La5Pt2 (C2/c)

The starting structure is a calculated one from the Open Quantum Materials Database.

Structure relaxed by r2SCAN in the program VASP. Also run on that structure: SG4 (VASP). Relaxed separately: PBEsol (Quantum ESPRESSO) and the machine-learned potential PET-OMAD-S.

Computing times, on virtual CPUs of a shared Intel Xeon server
Method | k-points | One run
r2SCAN (VASP) | 5×5×4 | not given
PBEsol (Quantum ESPRESSO) | 5×5×4 | 9.5 min on 16 CPUs
SG4 (VASP) | 5×5×4 | not given
PET-OMAD-S | n/a | under 1 s on 1 CPU
One run is the wall time to compute the 14-atom cell from scratch, at fixed geometry with those k-points, plus any analysis of its bands, orbitals and charges, which differs between methods.

SG4 is a GGA for solids, built on the semiclassical atom's expansion to fourth order. The density of states is a broadened average over interpolated bands, and can be 20% or more from the value at the Fermi level itself.

The crystal is monoclinic (C2/c). Its primitive cell in extended XYZ format, in Å:
14
Lattice="8.7905 -3.4421 0.0167 8.7905 3.4421 0.0167 -0.8625 0 7.2804" pbc="T T T"
La 8.575 -2.964 1.837
La 8.144 2.964 5.477
La 9.613 -0.716 6.78
La 7.106 0.716 0.534
La 6.674 -0.716 4.174
La 10.044 0.716 3.14
La 3.548 0.442 2.362
La 13.17 -0.442 4.952
La 13.601 0.442 1.312
La 3.117 -0.442 6.002
Pt 10.232 -2.085 4.247
Pt 6.486 2.085 3.067
Pt 6.055 -2.085 6.707
Pt 10.663 2.085 0.607

Method | Formation energy (eV/atom) | Volume per atom (Å³) | Bulk modulus (GPa) | Density of states within 0.4 eV of E_F (states/eV per atom)
r2SCAN | −0.807 | 31.48 | n/a | 1.11
PBEsol | −0.664 | 29.82 | n/a | 1.16
PET-OMAD-S | −0.794 | 28.56 | 53 | n/a
SG4 | n/a | n/a | n/a | 1.21

It has no band gap in r2SCAN.

At 0 K, PET-OMAD-S finds no imaginary vibration in a supercell of 28 atoms.